Relaxed structures: CaAu2GaAl

One point defect at a time was put into CaAu2GaAl: Al vacancy; Ga vacancy; Au vacancy (4-fold site). The perfect cell has 30 atoms. Its lattice was held, and the atoms relaxed.

CaAu2GaAl (P4/nmm), relaxed in r2SCAN+D3(BJ):
{"group": "P4/nmm", "origin": 2, "cell": {"a": 4.308, "c": 10.662}, "sites": [["Al", "2b", 0.25, 0.75, 0.5], ["Au", "2a", 0.25, 0.75, 0], ["Au", "2c", 0.25, 0.25, 0.3686], ["Ca", "2c", 0.25, 0.25, 0.7541], ["Ga", "2c", 0.25, 0.25, 0.1336]]}

A neutral Al vacancy in CaAu2GaAl (P4/nmm), 30-atom cell, relaxed in r2SCAN:
{"group": "C222", "cell": {"a": 6.147, "b": 18.44, "c": 10.676}, "sites": [["Al", "2c", 0, 0.5, 0.5], ["Al", "4h", 0, 0.1692, 0.5], ["Al", "4h", 0, 0.3296, 0.5], ["Au", "2a", 0, 0, 0], ["Au", "2b", 0, 0.5, 0], ["Au", "4g", 0, 0.1625, 0], ["Au", "4g", 0, 0.3389, 0], ["Au", "4k", 0.25, 0.25, 0.6385], ["Au", "8l", 0.2484, 0.4142, 0.375], ["Ca", "4k", 0.25, 0.25, 0.2368], ["Ca", "8l", 0.2482, 0.0825, 0.748], ["Ga", "4k", 0.25, 0.25, 0.8772], ["Ga", "8l", 0.2473, 0.08, 0.1386]]}

A neutral Al vacancy in CaAu2GaAl (P4/nmm), 30-atom cell, relaxed in PBEsol:
{"group": "C222", "cell": {"a": 6.097, "b": 18.291, "c": 10.674}, "sites": [["Al", "2c", 0, 0.5, 0.5], ["Al", "4h", 0, 0.1688, 0.5], ["Al", "4h", 0, 0.3307, 0.5], ["Au", "2a", 0, 0, 0], ["Au", "2b", 0, 0.5, 0], ["Au", "4g", 0, 0.1629, 0], ["Au", "4g", 0, 0.3384, 0], ["Au", "4k", 0.25, 0.25, 0.6382], ["Au", "8l", 0.2486, 0.0846, 0.3742], ["Ca", "4k", 0.25, 0.25, 0.2374], ["Ca", "8l", 0.2489, 0.0827, 0.7494], ["Ga", "4k", 0.25, 0.25, 0.8754], ["Ga", "8l", 0.2475, 0.0804, 0.1388]]}

A neutral Al vacancy in CaAu2GaAl (P4/nmm), 30-atom cell, relaxed in r2SCAN+D3(BJ):
{"group": "C222", "cell": {"a": 6.093, "b": 18.279, "c": 10.662}, "sites": [["Al", "2c", 0, 0.5, 0.5], ["Al", "4h", 0, 0.1691, 0.5], ["Al", "4h", 0, 0.3306, 0.5], ["Au", "2a", 0, 0, 0], ["Au", "2b", 0, 0.5, 0], ["Au", "4g", 0, 0.163, 0], ["Au", "4g", 0, 0.3385, 0], ["Au", "4k", 0.25, 0.25, 0.6381], ["Au", "8l", 0.2482, 0.0846, 0.3747], ["Ca", "4k", 0.25, 0.25, 0.2381], ["Ca", "8l", 0.249, 0.0826, 0.7481], ["Ga", "4k", 0.25, 0.25, 0.8752], ["Ga", "8l", 0.2468, 0.0803, 0.1392]]}

A neutral Ga vacancy in CaAu2GaAl (P4/nmm), 30-atom cell, relaxed in r2SCAN:
{"group": "Cmm2", "cell": {"a": 6.147, "b": 18.44, "c": 10.676}, "sites": [["Al", "4c", 0.25, 0.25, 0.5021], ["Al", "8f", 0.2434, 0.4158, 0.5006], ["Au", "2a", 0, 0, 0.6235], ["Au", "2b", 0, 0.5, 0.3644], ["Au", "4c", 0.25, 0.25, 0.0041], ["Au", "4e", 0, 0.166, 0.3702], ["Au", "4e", 0, 0.3327, 0.6367], ["Au", "8f", 0.2322, 0.0772, 0.9928], ["Ca", "2a", 0, 0, 0.2452], ["Ca", "2b", 0, 0.5, 0.7569], ["Ca", "4e", 0, 0.1652, 0.7576], ["Ca", "4e", 0, 0.3323, 0.2435], ["Ga", "2b", 0, 0.5, 0.1266], ["Ga", "4e", 0, 0.1658, 0.1323], ["Ga", "4e", 0, 0.3377, 0.8753]]}

A neutral Ga vacancy in CaAu2GaAl (P4/nmm), 30-atom cell, relaxed in PBEsol:
{"group": "Cmm2", "cell": {"a": 6.097, "b": 18.291, "c": 10.674}, "sites": [["Al", "4c", 0.25, 0.25, 0.5015], ["Al", "8f", 0.2457, 0.4166, 0.5015], ["Au", "2a", 0, 0, 0.6309], ["Au", "2b", 0, 0.5, 0.3639], ["Au", "4c", 0.25, 0.25, 0.0036], ["Au", "4e", 0, 0.1656, 0.3692], ["Au", "4e", 0, 0.3329, 0.637], ["Au", "8f", 0.2318, 0.077, 0.9916], ["Ca", "2a", 0, 0, 0.2446], ["Ca", "2b", 0, 0.5, 0.7574], ["Ca", "4e", 0, 0.1653, 0.7579], ["Ca", "4e", 0, 0.3326, 0.2429], ["Ga", "2b", 0, 0.5, 0.127], ["Ga", "4e", 0, 0.1653, 0.1323], ["Ga", "4e", 0, 0.3375, 0.8745]]}

A neutral Ga vacancy in CaAu2GaAl (P4/nmm), 30-atom cell, relaxed in r2SCAN+D3(BJ):
{"group": "Cmm2", "cell": {"a": 6.093, "b": 18.279, "c": 10.662}, "sites": [["Al", "4c", 0.25, 0.25, 0.5016], ["Al", "8f", 0.2448, 0.4165, 0.5013], ["Au", "2a", 0, 0, 0.6293], ["Au", "2b", 0, 0.5, 0.3637], ["Au", "4c", 0.25, 0.25, 0.0042], ["Au", "4e", 0, 0.1655, 0.3699], ["Au", "4e", 0, 0.3329, 0.6364], ["Au", "8f", 0.2328, 0.0774, 0.9916], ["Ca", "2a", 0, 0, 0.2452], ["Ca", "2b", 0, 0.5, 0.7569], ["Ca", "4e", 0, 0.1653, 0.757], ["Ca", "4e", 0, 0.3324, 0.2441], ["Ga", "2b", 0, 0.5, 0.1272], ["Ga", "4e", 0, 0.1656, 0.1332], ["Ga", "4e", 0, 0.3371, 0.8735]]}

A neutral Au vacancy (4-fold site) in CaAu2GaAl (P4/nmm), 30-atom cell, relaxed in r2SCAN:
{"group": "C222", "cell": {"a": 6.147, "b": 18.44, "c": 10.676}, "sites": [["Al", "2c", 0, 0.5, 0.5], ["Al", "2d", 0, 0, 0.5], ["Al", "4h", 0, 0.163, 0.5], ["Al", "4h", 0, 0.3376, 0.5], ["Au", "2b", 0, 0.5, 0], ["Au", "4g", 0, 0.1674, 0], ["Au", "4g", 0, 0.3307, 0], ["Au", "4k", 0.25, 0.25, 0.6237], ["Au", "8l", 0.2485, 0.0812, 0.3617], ["Ca", "4k", 0.25, 0.25, 0.2486], ["Ca", "8l", 0.2468, 0.4159, 0.7591], ["Ga", "4k", 0.25, 0.25, 0.8618], ["Ga", "8l", 0.2378, 0.0801, 0.121]]}

A neutral Au vacancy (4-fold site) in CaAu2GaAl (P4/nmm), 30-atom cell, relaxed in PBEsol:
{"group": "C222", "cell": {"a": 6.097, "b": 18.291, "c": 10.674}, "sites": [["Al", "2c", 0, 0.5, 0.5], ["Al", "2d", 0, 0, 0.5], ["Al", "4h", 0, 0.1633, 0.5], ["Al", "4h", 0, 0.3372, 0.5], ["Au", "2b", 0, 0.5, 0], ["Au", "4g", 0, 0.1698, 0], ["Au", "4g", 0, 0.3341, 0], ["Au", "4k", 0.25, 0.25, 0.6258], ["Au", "8l", 0.2481, 0.0812, 0.3602], ["Ca", "4k", 0.25, 0.25, 0.2471], ["Ca", "8l", 0.2433, 0.4153, 0.7574], ["Ga", "4k", 0.25, 0.25, 0.8625], ["Ga", "8l", 0.2254, 0.0771, 0.1196]]}

A neutral Au vacancy (4-fold site) in CaAu2GaAl (P4/nmm), 30-atom cell, relaxed in r2SCAN+D3(BJ):
{"group": "C222", "cell": {"a": 6.093, "b": 18.279, "c": 10.662}, "sites": [["Al", "2c", 0, 0.5, 0.5], ["Al", "2d", 0, 0, 0.5], ["Al", "4h", 0, 0.163, 0.5], ["Al", "4h", 0, 0.3376, 0.5], ["Au", "2b", 0, 0.5, 0], ["Au", "4g", 0, 0.1684, 0], ["Au", "4g", 0, 0.3322, 0], ["Au", "4k", 0.25, 0.25, 0.6246], ["Au", "8l", 0.2484, 0.0811, 0.3606], ["Ca", "4k", 0.25, 0.25, 0.2486], ["Ca", "8l", 0.2456, 0.4157, 0.7582], ["Ga", "4k", 0.25, 0.25, 0.8614], ["Ga", "8l", 0.2323, 0.0787, 0.1208]]}
